Relaxed structures: Ru2CuAl6

Shear strain was applied to Ru2CuAl6 between [010] and [100]. The strain is the decrease of the right angle between them, in hundredths of a radian. Indices refer to the conventional cell of the ordered crystal (C2/m). On the tetragonal axes of the simpler crystal in which Cu and Ru aren't told apart, [010] is of the type <100> and [100] is of the type <101>. Only the atoms relaxed in the strained cells.

Ru2CuAl6 (C2/m), +1.5% shear strain between [010] and [100], relaxed in r2SCAN (VASP):
{"group": "P-1", "cell": {"a": 3.131, "b": 4.719, "c": 9.065, "alpha": 79.82, "beta": 80.17, "gamma": 71.49}, "sites": [["Al", "2i", 0.3349, 0.1064, 0.2213], ["Al", "2i", 0.3414, 0.7646, 0.5519], ["Al", "2i", 0.3472, 0.4204, 0.8865], ["Cu", "1a", 0, 0, 0], ["Ru", "2i", 0.0023, 0.3288, 0.6683]]}

Ru2CuAl6 (C2/m), +1.5% shear strain between [010] and [100], relaxed in PBEsol (Quantum ESPRESSO):
{"group": "P-1", "cell": {"a": 3.136, "b": 4.698, "c": 9.079, "alpha": 80.2, "beta": 80.16, "gamma": 71.36}, "sites": [["Al", "2i", 0.3347, 0.1056, 0.2223], ["Al", "2i", 0.3411, 0.7653, 0.5517], ["Al", "2i", 0.3468, 0.4213, 0.8861], ["Cu", "1a", 0, 0, 0], ["Ru", "2i", 0.0017, 0.3302, 0.6679]]}

Ru2CuAl6 (C2/m), +3% shear strain between [010] and [100], relaxed in r2SCAN (VASP):
{"group": "P-1", "cell": {"a": 3.131, "b": 4.697, "c": 9.062, "alpha": 79.95, "beta": 80.27, "gamma": 72.26}, "sites": [["Al", "2i", 0.3335, 0.1068, 0.2211], ["Al", "2i", 0.3409, 0.7646, 0.5519], ["Al", "2i", 0.3479, 0.4202, 0.8866], ["Cu", "1a", 0, 0, 0], ["Ru", "2i", 0.0032, 0.3286, 0.6683]]}

Ru2CuAl6 (C2/m), +3% shear strain between [010] and [100], relaxed in PBEsol (Quantum ESPRESSO):
{"group": "P-1", "cell": {"a": 3.136, "b": 4.676, "c": 9.076, "alpha": 80.33, "beta": 80.26, "gamma": 72.13}, "sites": [["Al", "2i", 0.3333, 0.1061, 0.2222], ["Al", "2i", 0.3407, 0.7653, 0.5517], ["Al", "2i", 0.3475, 0.421, 0.8861], ["Cu", "1a", 0, 0, 0], ["Ru", "2i", 0.0026, 0.33, 0.6679]]}

Ru2CuAl6 (C2/m), +4.5% shear strain between [010] and [100], relaxed in r2SCAN (VASP):
{"group": "P-1", "cell": {"a": 3.131, "b": 4.676, "c": 9.059, "alpha": 80.07, "beta": 80.38, "gamma": 73.03}, "sites": [["Al", "2i", 0.3319, 0.1075, 0.2209], ["Al", "2i", 0.3405, 0.7647, 0.5518], ["Al", "2i", 0.3487, 0.4197, 0.8866], ["Cu", "1a", 0, 0, 0], ["Ru", "2i", 0.0042, 0.3282, 0.6683]]}

Ru2CuAl6 (C2/m), +4.5% shear strain between [010] and [100], relaxed in PBEsol (Quantum ESPRESSO):
{"group": "P-1", "cell": {"a": 3.137, "b": 4.654, "c": 9.073, "alpha": 80.46, "beta": 80.37, "gamma": 72.91}, "sites": [["Al", "2i", 0.3317, 0.1068, 0.2219], ["Al", "2i", 0.3403, 0.7654, 0.5516], ["Al", "2i", 0.3483, 0.4205, 0.8862], ["Cu", "1a", 0, 0, 0], ["Ru", "2i", 0.0035, 0.3296, 0.6679]]}
